Relaxed structures: Ge2S3Te

In Ge2S3Te, every Ge atom was replaced by V or Hf. Each began in the structure of Ge2S3Te, and the atoms and the lattice relaxed within its symmetry.

Ge2S3Te (P3m1), relaxed in r2SCAN+rVV10 (our DFT code):
{"group": "P3m1", "cell": {"a": 3.442, "c": 12.713}, "sites": [["Ge", "1b", "1/3", "2/3", 0.6357], ["Ge", "1c", "2/3", "1/3", 0.0893], ["S", "1a", 0, 0, 0.527], ["S", "1a", 0, 0, 0.9851], ["S", "1c", "2/3", "1/3", 0.7434], ["Te", "1b", "1/3", "2/3", 0.2694]]}

Ge2S3Te (P3m1), relaxed in rVV10 (our DFT code):
{"group": "P3m1", "cell": {"a": 3.515, "c": 12.773}, "sites": [["Ge", "1b", "1/3", "2/3", 0.6372], ["Ge", "1c", "2/3", "1/3", 0.0835], ["S", "1a", 0, 0, 0.5262], ["S", "1a", 0, 0, 0.978], ["S", "1c", "2/3", "1/3", 0.7466], ["Te", "1b", "1/3", "2/3", 0.2785]]}

V2S3Te (P3m1), spin-polarized, relaxed in r2SCAN+rVV10 (our DFT code):
{"group": "P3m1", "cell": {"a": 3.358, "c": 12.249}, "sites": [["S", "1a", 0, 0, 0.5221], ["S", "1a", 0, 0, 0.9925], ["S", "1c", "2/3", "1/3", 0.748], ["Te", "1b", "1/3", "2/3", 0.2553], ["V", "1b", "1/3", "2/3", 0.6354], ["V", "1c", "2/3", "1/3", 0.0967]]}

V2S3Te (P3m1), spin-polarized, relaxed in rVV10 (our DFT code):
{"group": "P3m1", "cell": {"a": 3.389, "c": 12.214}, "sites": [["S", "1a", 0, 0, 0.5204], ["S", "1a", 0, 0, 0.9915], ["S", "1c", "2/3", "1/3", 0.7496], ["Te", "1b", "1/3", "2/3", 0.2559], ["V", "1b", "1/3", "2/3", 0.6355], ["V", "1c", "2/3", "1/3", 0.0971]]}

V2S3Te (P3m1), spin-polarized, relaxed in LDA (GPAW) (doubtful):
{"group": "P3m1", "cell": {"a": 3.209, "c": 11.893}, "sites": [["S", "1a", 0, 0, 0.5155], ["S", "1a", 0, 0, 0.9872], ["S", "1c", "2/3", "1/3", 0.7544], ["Te", "1b", "1/3", "2/3", 0.2589], ["V", "1b", "1/3", "2/3", 0.6349], ["V", "1c", "2/3", "1/3", 0.0991]]}

Hf2S3Te (P3m1), relaxed in r2SCAN+rVV10 (our DFT code):
{"group": "P3m1", "cell": {"a": 3.709, "c": 12.423}, "sites": [["Hf", "1b", "1/3", "2/3", 0.6342], ["Hf", "1c", "2/3", "1/3", 0.1003], ["S", "1a", 0, 0, 0.5208], ["S", "1a", 0, 0, 0.9935], ["S", "1c", "2/3", "1/3", 0.747], ["Te", "1b", "1/3", "2/3", 0.2542]]}

Hf2S3Te (P3m1), relaxed in rVV10 (our DFT code):
{"group": "P3m1", "cell": {"a": 3.741, "c": 12.373}, "sites": [["Hf", "1b", "1/3", "2/3", 0.6346], ["Hf", "1c", "2/3", "1/3", 0.0989], ["S", "1a", 0, 0, 0.519], ["S", "1a", 0, 0, 0.9907], ["S", "1c", "2/3", "1/3", 0.7494], ["Te", "1b", "1/3", "2/3", 0.2574]]}

V2S3Te (P3m1), held on the lattice of Ge2S3Te, spin-polarized, relaxed in r2SCAN+rVV10 (our DFT code):
{"group": "P3m1", "cell": {"a": 3.442, "c": 12.714}, "sites": [["S", "1a", 0, 0, 0.0011], ["S", "1a", 0, 0, 0.5269], ["S", "1c", "2/3", "1/3", 0.7406], ["Te", "1b", "1/3", "2/3", 0.2497], ["V", "1b", "1/3", "2/3", 0.6341], ["V", "1c", "2/3", "1/3", 0.0976]]}

V2S3Te (P3m1), held on the lattice of Ge2S3Te, spin-polarized, relaxed in rVV10 (our DFT code):
{"group": "P3m1", "cell": {"a": 3.515, "c": 12.779}, "sites": [["S", "1a", 0, 0, 0.0035], ["S", "1a", 0, 0, 0.5269], ["S", "1c", "2/3", "1/3", 0.7394], ["Te", "1b", "1/3", "2/3", 0.2487], ["V", "1b", "1/3", "2/3", 0.6335], ["V", "1c", "2/3", "1/3", 0.098]]}

V2S3Te (P3m1), held on the lattice of Ge2S3Te, spin-polarized, relaxed in LDA (GPAW) (doubtful):
{"group": "P3m1", "cell": {"a": 3.403, "c": 12.151}, "sites": [["S", "1a", 0, 0, 0.5228], ["S", "1a", 0, 0, 0.9992], ["S", "1c", "2/3", "1/3", 0.7436], ["Te", "1b", "1/3", "2/3", 0.2517], ["V", "1b", "1/3", "2/3", 0.6334], ["V", "1c", "2/3", "1/3", 0.0994]]}
